Relaxed structures: Pb2HfTaO6

In Pb2HfTaO6, every Hf atom was replaced by Ti, Nb or Sn. Each began in the structure of Pb2HfTaO6, and the atoms and the lattice relaxed within its symmetry.

Pb2TiTaO6 (P4/mmm), spin-polarized, relaxed in PBEsol (VASP):
{"group": "P4/mmm", "cell": {"a": 3.989, "c": 7.988}, "sites": [["O", "2e", 0, 0.5, 0.5], ["O", "2f", 0, 0.5, 0], ["O", "2g", 0, 0, 0.25], ["Pb", "2h", 0.5, 0.5, 0.2733], ["Ta", "1a", 0, 0, 0], ["Ti", "1b", 0, 0, 0.5]]}

Pb2SnTaO6 (P4/mmm), unstable to distortion according to a learned potential, relaxed in PBEsol (VASP):
{"group": "P4/mmm", "cell": {"a": 4.079, "c": 8.191}, "sites": [["O", "2e", 0, 0.5, 0.5], ["O", "2f", 0, 0.5, 0], ["O", "2g", 0, 0, 0.2402], ["Pb", "2h", 0.5, 0.5, 0.2576], ["Sn", "1b", 0, 0, 0.5], ["Ta", "1a", 0, 0, 0]]}

Pb2TiTaO6 (P4/mmm), held on the lattice of Pb2HfTaO6, spin-polarized, relaxed in PBEsol (VASP):
{"group": "P4/mmm", "cell": {"a": 4.079, "c": 8.144}, "sites": [["O", "2e", 0, 0.5, 0.5], ["O", "2f", 0, 0.5, 0], ["O", "2g", 0, 0, 0.2478], ["Pb", "2h", 0.5, 0.5, 0.2757], ["Ta", "1a", 0, 0, 0], ["Ti", "1b", 0, 0, 0.5]]}
